Crystal record: Mg4PtAu3Ga2 (C2)

This crystal was derived from Mg2Pt2Ga (Immm) by replacing 75% of the Pt by Au in an ordered pattern.

r2SCAN: meta-GGA DFT (our DFT code), gave the structure
PBEsol: plane-wave DFT (our DFT code), relaxed for itself
PET-OMat-S: machine-learned potential, relaxed for itself

Computing times, on virtual CPUs of a shared AMD EPYC server
Method | k-points | One run
r2SCAN (our DFT code) | 7×7×7 | 3.6 min on 1 CPU
PBEsol (our DFT code) | 7×7×7 | 2.5 min on 1 CPU
r2SCAN+rVV10 (VASP) | 7×7×7 | not given
PET-OMat-S | n/a | under 1 s on 1 CPU
One run is the wall time to compute the 10-atom cell from scratch, at fixed geometry with those k-points, plus any analysis of its bands, orbitals and charges, which differs between methods.

The density of states is a broadened average over interpolated bands, and can be 20% or more from the value at the Fermi level itself.

The crystal is monoclinic (C2). Its primitive cell in POSCAR format:
Mg4PtAu3Ga2
1.0
-2.1179 2.7397 -3.9281
-2.1179 -2.7397 -3.9281
-6.4268 -2.7397 3.9675
Mg Ga Au Pt
4 2 3 1
Direct
0.8365 0.6952 0.1461
0.3573 0.6825 0.6647
0.6528 0.3074 0.3353
0.1587 0.3096 0.8539
0.7498 0.0165 0.7493
0.2341 0.9995 0.2507
0.2666 0.7334 0
0.7536 0.7464 0.5
0.2381 0.2619 0.5
0.7524 0.2476 0

Property | Method and value
Formation energy (eV/atom) | r2SCAN gives −0.537, PBEsol gives −0.523, PET-OMat-S gives −0.521
Volume per atom (Å³) | r2SCAN gives 18.44, PBEsol gives 18.29, PET-OMat-S gives 19.05
Bulk modulus (GPa) | PBEsol gives 92, PET-OMat-S gives 81
Density of states within 0.4 eV of E_F (states/eV per atom) | r2SCAN gives 0.31, PBEsol gives 0.32

It has no band gap in r2SCAN.

At 0 K, r2SCAN finds no imaginary vibration at the zone centre.